Computed properties of Zr4ZnInN2 (P-6m2)

This crystal was derived from Ti4ZnInN2 (P-6m2) by replacing Ti by Zr.

How was it computed?
Structure relaxed by r2SCAN in a DFT program. Relaxed separately: PBEsol and the machine-learned potential SevenNet-0.

Computing times, on virtual CPUs of a shared AMD EPYC server
Method | k-points | One run
r2SCAN | 14×14×3 | 77 s on 1 CPU
PBEsol | 14×14×3 | 58 s on 1 CPU
r2SCAN+rVV10+SOC | 14×14×3 | 1.9 min on 2 CPUs
HSE06 | 11×11×3 | 79 s on 6 CPUs
SevenNet-0 | n/a | under 1 s on 1 CPU
One run is the wall time to compute the 8-atom cell from scratch, at fixed geometry with those k-points, plus any analysis of its bands, orbitals and charges, which differs between methods.

The resistivity is only the part that phonons cause in a perfect, ordered crystal, by the Boltzmann equation with harmonic phonons and no thermal expansion. In tests, half of 74 compounds measured 1.1 to 2 times r2SCAN's value, or 1.2 to 2.1 times PBEsol's, in part from their defects. A quarter measured more, carbides often several times as much, and a few about a third less than was computed. The mean over directions is the inverse of the mean conductivity, and is near a polycrystal's value.

What does the calculation predict?
Property | Method and value
Formation energy (eV/atom) | r2SCAN gives −1.158, PBEsol gives −1.149, SevenNet-0 gives −1.042
Volume per atom (Å³) | r2SCAN gives 16.87, PBEsol gives 16.47, SevenNet-0 gives 17.07
Resistivity from phonons at 300 K (mean over directions), in μΩ cm | r2SCAN gives 74.3, PBEsol gives 65.0
Bulk modulus (GPa) | PBEsol gives 141, SevenNet-0 gives 129

It has no band gap in r2SCAN, and the states at the Fermi level are mainly Zr d. It has none in HSE06 either.

What is known of its stability?
At 0 K, r2SCAN finds no imaginary vibration in a supercell of 400 atoms.

Where are the atoms?
The crystal is hexagonal (P-6m2). Its primitive cell in extended XYZ format, in Å:
8
Lattice="3.2955 0 0 -1.6477 2.854 0 0 0 14.3483" pbc="T T T"
N 1.648 0.951 3.448
N 1.648 0.951 10.901
Zr 0 0 4.698
Zr 0 0 9.651
Zr 0 1.903 2.225
Zr 0 1.903 12.123
Zn 0 0 0
In 0 1.903 7.174